Magnetic moments of Rb3Mg2FeF9 (P63/mmc)

The starting structure is that of RbMgF3 (P63/mmc), with the Mg on one of its sites replaced by Fe.

VASP relaxed the atoms and the lattice in PBE+U, with PBE PAW potentials (F, Mg, Fe_pv, Rb_sv), a 520 eV cutoff, Gaussian smearing of 0.05 eV, U = 5.3 eV on Fe d and 5×5×2 k-points along the computed cell's own vectors. r2SCAN was run once at that geometry, with no U, from the same starting spins. The spins are collinear and spin–orbit coupling is left out, so no moment has an orbital part. An atom's moment is the part within a sphere round it, so the atoms' moments needn't add up to the cell's. In a test, such moments on V to Ni lay typically 0.2 to 0.4 μB from measured ordered moments. In a test, a search of spin orders like the one below ended with antiparallel spins for three in four known antiferromagnets, and with parallel ones for seven in eight ferromagnets.

Computing times, on virtual CPUs of a shared Intel Xeon server
Method | k-points | Work | Runs | Total CPU time
PBE+U (VASP) | 5×5×2 | 1 cell of 30 atoms, relaxed | 3 | 2.8 h
r2SCAN (VASP) | 5×5×2 | 1 cell of 30 atoms, fixed geometry | 1 | 2.6 h
A total includes any relaxation, mostly from another method's geometry, and further runs for band edges, spin states, other properties or references, whose cells and meshes can differ.

The PBE+U formation energy is against the pure elements, each relaxed by the same method but with no U on Fe. It includes the fitted corrections of Wang et al. (2021) that the Materials Project uses: −0.462 eV for each F and −2.256 eV for each Fe. In a test on known compounds, such values lay typically 0.05 eV per atom from measured enthalpies, and over 0.18 in one case of ten. It doesn't show whether the crystal is stable against other compounds.

The crystal is hexagonal, P63/mmc (No. 194), with a = 6.023 Å, c = 14.433 Å. These and the sites are of the conventional cell, and the computed one has 30 atoms.

Element | Site | Position | Spin moment in PBE+U (μB) | Spin moment in r2SCAN (μB)
F | 6h | 0.5226, 0.0451, 1/4 | 0.00 | 0.00
F | 12k | 0.3416, 0.1708, 0.0802 | 0.02 | 0.03
Mg | 4f | 2/3, 1/3, 0.1535 | 0.00 | 0.00
Fe | 2a | 0, 0, 0 | 3.79 | 3.71
Rb | 2b | 0, 0, 1/4 | 0.00 | 0.00
Rb | 4f | 1/3, 2/3, 0.0991 | 0.00 | 0.00

Net spin moment of the 30-atom cell: PBE+U gives 8.00 μB, r2SCAN gives 8.00 μB
Formation energy: PBE+U gives −3.287 eV/atom
Volume: PBE+U gives 15.11 Å³ per atom

In PBE+U the state given has parallel spins, and a gap at the computed k-points. Its spins started with sizes of 5 μB on Fe. The crystal was first relaxed from a start with parallel spins, and one other pattern of signs was then tried at that geometry. The first state is the one given. The other had antiparallel spins that cancel, and lay within 1 meV per atom of Fe of it, above or below. So small a difference leaves the true order open. The relaxation kept the symmetry of the atoms and their starting spins. Any distortions of under 0.02 Å were then averaged out.